Relaxed structures: HfZrAsP

In HfZrAsP, every Zr atom was replaced by Ti, Nb or Ta. Each began in the structure of HfZrAsP, and the atoms and the lattice relaxed within its symmetry.

HfNbAsP (P-6m2), relaxed in PBEsol:
{"group": "P-6m2", "cell": {"a": 3.651, "c": 12.108}, "sites": [["As", "1a", 0, 0, 0], ["As", "1d", "1/3", "2/3", 0.5], ["Hf", "2g", 0, 0, 0.356], ["Nb", "2h", "1/3", "2/3", 0.1387], ["P", "2i", "2/3", "1/3", 0.2432]]}

HfTaAsP (P-6m2), unstable to distortion according to a learned potential, relaxed in PBEsol:
{"group": "P-6m2", "cell": {"a": 3.655, "c": 12.034}, "sites": [["As", "1a", 0, 0, 0], ["As", "1d", "1/3", "2/3", 0.5], ["Hf", "2g", 0, 0, 0.3554], ["P", "2i", "2/3", "1/3", 0.2421], ["Ta", "2h", "1/3", "2/3", 0.1385]]}

HfNbAsP (P-6m2), held on the lattice of HfZrAsP, relaxed in r2SCAN:
{"group": "P-6m2", "cell": {"a": 3.736, "c": 12.632}, "sites": [["As", "1a", 0, 0, 0], ["As", "1d", "1/3", "2/3", 0.5], ["Hf", "2g", 0, 0, 0.3558], ["Nb", "2h", "1/3", "2/3", 0.1397], ["P", "2i", "2/3", "1/3", 0.2437]]}

HfNbAsP (P-6m2), held on the lattice of HfZrAsP, relaxed in PBEsol:
{"group": "P-6m2", "cell": {"a": 3.693, "c": 12.572}, "sites": [["As", "1a", 0, 0, 0], ["As", "1d", "1/3", "2/3", 0.5], ["Hf", "2g", 0, 0, 0.3556], ["Nb", "2h", "1/3", "2/3", 0.1396], ["P", "2i", "2/3", "1/3", 0.2431]]}
